Crystal record: Zr2WNbC4 (C2/m)

This crystal was derived from Zr2TaNbC4 (C2/m; itself made from ZrNbC2 by substitution) by replacing Ta by W.

How was it computed?
Structure relaxed by PBE in the program VASP. Relaxed separately: the machine-learned potential PET-OMAD-S.

Computing times, on virtual CPUs of a shared server
Method | k-points | One run
PBE (VASP) | 11×11×6 | 2.8 min on 4 CPUs
LAK (VASP) | 11×11×6 | 4 min on 8 CPUs
PET-OMAD-S | n/a | under 1 s on 1 CPU
One run is the wall time to compute the 8-atom cell from scratch, at fixed geometry with those k-points, plus any analysis of its bands, orbitals and charges, which differs between methods.

The density of states is a broadened average over interpolated bands, and can be 20% or more from the value at the Fermi level itself. The formation energy's elemental references include diamond-cubic C.

Where are the atoms?
{"space_group": "C2/m (No. 12)", "abc_angstrom": [10.733, 3.213, 5.562], "angles": [90, 99.93, 90], "sites": [["C", "4i", 0.1169, 0, 0.8768], ["C", "4i", 0.6183, 0, 0.3685], ["Zr", "4i", 0.2514, 0, 0.2504], ["Nb", "2c", 0, 0, 0.5], ["W", "2b", 0, 0.5, 0]]}

What does the calculation predict?
Formation energy (eV/atom): PBE gives −0.633, PET-OMAD-S gives −0.668
Volume per atom (Å³): PBE gives 11.81, PET-OMAD-S gives 11.52
Bulk modulus (GPa): PET-OMAD-S gives 265
Density of states at E_F (states/eV per atom): PBE gives 0.34

It has no band gap in PBE.

What is known of its stability?
At 0 K, PET-OMAD-S finds no imaginary vibration in a supercell of 64 atoms.